Crystal record: Zr6Os6FeGa16 (Fm-3m)

The starting structure is that of Zr6Os7Ga16 (Fm-3m), with the Os on one of its sites replaced by Fe.

Method
VASP relaxed the atoms and the lattice in PBE, with PBE PAW potentials (Fe_pv, Ga_d, Zr_sv, Os), a 520 eV cutoff, Gaussian smearing of 0.1 eV and 4×4×4 k-points along the computed cell's own vectors. The spins are collinear and spin–orbit coupling is left out, so no moment has an orbital part. An atom's moment is the part within a sphere round it, so the atoms' moments needn't add up to the cell's. In a test, such moments on V to Ni lay typically 0.2 to 0.4 μB from measured ordered moments.

Computing times, on virtual CPUs of a shared Intel Xeon server
Method | k-points | Work | Runs | Total CPU time
PBE (VASP) | 4×4×4 | 1 cell of 29 atoms, relaxed | 3 | 2.9 h
A total includes any relaxation, mostly from another method's geometry, and further runs for band edges, spin states, other properties or references, whose cells and meshes can differ.

The PBE formation energy is against the pure elements, each relaxed by the same method, and has no fitted corrections. In a test on known compounds, such values lay typically 0.05 eV per atom from measured enthalpies, and over 0.18 in one case of ten. It doesn't show whether the crystal is stable against other compounds.

Structure
The crystal is cubic, Fm-3m (No. 225), with a = 12.424 Å. These and the sites are of the conventional cell, and the computed one has 29 atoms.

Element | Site | Position | Spin moment in PBE (μB)
Fe | 4a | 0, 0, 0 | 1.39
Ga | 32f | 0.1205, 0.1205, 0.1205 | −0.01
Ga | 32f | 0.1566, 0.1566, 0.3434 | 0.00
Zr | 24e | 0, 0, 0.2873 | −0.02
Os | 24d | 0, 1/4, 1/4 | −0.06

Results
Net spin moment of the 29-atom cell: PBE gives 0.64 μB
Formation energy: PBE gives −0.328 eV/atom
Volume: PBE gives 16.53 Å³ per atom

In PBE the state given has parallel spins, and no gap or one of under 0.1 eV. Its spins started with sizes of 3 μB on Fe. The crystal was relaxed from a start with parallel spins. No other order was tried, so the true one is left open. The relaxation kept the symmetry of the atoms and their starting spins. Any distortions of under 0.02 Å were then averaged out.